Relaxed structures: CaSr3

Films of CaSr3 with (111) faces were cut to different thicknesses. Each has the bulk's composition, and bare surfaces. The in-plane lattice was held at the bulk's, and all atoms relaxed.

The (111) surface of CaSr3 (Pm-3m), 3.4 Å film, relaxed in PBE (GPAW):
4
Lattice="8.3521 0 0 -4.176 7.2331 0 0 0 13" pbc="T T F"
Sr 0 2.411 6.5
Ca 4.176 2.411 6.5
Sr -2.088 6.028 6.5
Sr 2.088 6.028 6.5

The (111) surface of CaSr3 (Pm-3m), 6.8 Å film, relaxed in PBE (GPAW):
8
Lattice="8.3521 0 0 -4.176 7.2331 0 0 0 16.4085" pbc="T T F"
Sr 0 2.417 6.547
Sr -2.083 6.025 6.547
Sr 2.083 6.025 6.547
Ca 4.176 2.411 6.714
Ca 0 4.822 9.695
Sr 2.093 1.208 9.861
Sr 6.259 1.208 9.861
Sr 4.176 4.816 9.861

The (111) surface of CaSr3 (Pm-3m), 10.2 Å film, relaxed in PBE (GPAW):
12
Lattice="8.3521 0 0 -4.176 7.2331 0 0 0 19.8171" pbc="T T F"
Sr 0 2.428 6.564
Sr -2.074 6.019 6.564
Sr 2.073 6.019 6.564
Ca 4.176 2.411 6.676
Sr 2.088 1.206 9.909
Sr 6.264 1.206 9.909
Ca 0 4.822 9.909
Sr 4.176 4.822 9.909
Ca 0 0 13.141
Sr -2.073 3.625 13.253
Sr 2.073 3.625 13.253
Sr 0 7.216 13.253

The (111) surface of CaSr3 (Pm-3m), 13.6 Å film, relaxed in PBE (GPAW):
16
Lattice="8.3521 0 0 -4.176 7.2331 0 0 0 23.2256" pbc="T T F"
Sr 0 2.426 6.561
Sr -2.075 6.02 6.561
Sr 2.075 6.02 6.561
Ca 4.176 2.411 6.693
Sr 2.08 1.201 9.915
Sr 6.272 1.201 9.915
Ca 0 4.822 9.879
Sr 4.176 4.831 9.915
Ca 0 0 13.347
Sr -2.08 3.621 13.311
Sr 2.08 3.621 13.311
Sr 0 7.224 13.311
Ca 4.176 2.411 16.533
Sr 0 2.396 16.664
Sr -2.101 6.035 16.664
Sr 2.101 6.035 16.664
